Relaxed structures: InPS4

One point defect at a time was put into InPS4: In-on-P antisite; In vacancy; H interstitial. The perfect cell has 30 atoms. Its lattice was held, and the atoms relaxed.

A neutral In-on-P antisite in InPS4 (I-4), 30-atom cell, spin-polarized, relaxed in PBEsol (VASP):
{"group": "I-4", "cell": {"a": 12.629, "c": 8.961}, "sites": [["In", "2b", 0, 0, 0.5], ["In", "2c", 0, 0.5, 0.25], ["In", "8g", 0.0963, 0.2885, 0.9948], ["P", "8g", 0.0973, 0.8005, 0.7382], ["S", "8g", 0.0334, 0.1366, 0.8396], ["S", "8g", 0.0468, 0.6707, 0.6207], ["S", "8g", 0.0642, 0.66, 0.124], ["S", "8g", 0.0793, 0.1627, 0.3843], ["S", "8g", 0.2169, 0.7442, 0.8725]]}

A neutral In vacancy in InPS4 (I-4), 30-atom cell, spin-polarized, relaxed in PBEsol (VASP):
29
Lattice="0 0 -8.961 2.824 8.472 4.4805 8.472 -2.824 -4.4805" pbc="T T T"
P 8.53 -0.123 -11.447
S 7.462 -1.483 -10.362
S 9.672 1.221 -10.411
In 5.74 -0.111 -9.124
S 1.499 0.001 -9.041
S 1.754 1.693 -7.876
S 9.91 3.968 -7.917
S 7.065 1.581 -7.85
S 4.296 3.743 -7.843
P 5.694 2.683 -6.792
S 4.606 1.363 -5.652
S 6.77 4.064 -5.727
S 6.616 -1.824 -5.266
In 8.586 2.82 -4.577
In 2.944 2.855 -4.547
S 7.216 0.949 -3.601
S 4.222 4.698 -3.499
S 1.452 1.247 -3.317
S 7.171 6.765 -3.341
S 9.782 4.508 -3.221
P 2.809 5.754 -2.417
P 8.414 5.618 -2.136
P 2.616 0.355 -1.906
S 4.283 1.454 -1.53
S 1.843 4.319 -1.287
S 7.131 4.303 -1.194
S 3.89 7.086 -1.248
In 5.469 5.691 0.054
S 5.884 6.844 2.312

A neutral H interstitial in InPS4 (I-4), 30-atom cell, spin-polarized, relaxed in PBEsol (VASP):
31
Lattice="0 0 -8.961 2.824 8.472 4.4805 8.472 -2.824 -4.4805" pbc="T T T"
P 8.477 -0.063 -11.208
S 7.399 -1.411 -10.096
S 9.576 1.309 -10.138
In 5.612 -0.104 -8.945
S 9.852 3.749 -8.013
S 6.926 1.753 -7.853
S 1.356 1.665 -7.814
H 4.341 5.068 -6.942
P 5.666 2.795 -6.647
S 6.802 -1.532 -5.697
S 4.536 1.454 -5.613
S 6.727 4.161 -5.58
S 4.587 7.035 -5.628
In 2.814 8.382 -4.465
In 2.804 2.809 -4.383
In 8.475 2.773 -4.419
S 9.89 4.616 -3.532
S 4.204 -1.133 -3.343
S 1.464 1.004 -3.322
S 7.104 1.025 -3.312
S 4.18 4.541 -3.217
S 7.089 6.657 -3.212
P 2.851 -0.084 -2.267
P 8.568 5.525 -2.264
P 2.703 5.649 -2.27
S 7.615 4.095 -1.203
S 1.634 4.237 -1.229
S 3.583 7.116 -1.185
S 3.884 1.281 -1.12
In 5.783 5.867 -0.627
S 4.404 4.042 1.091
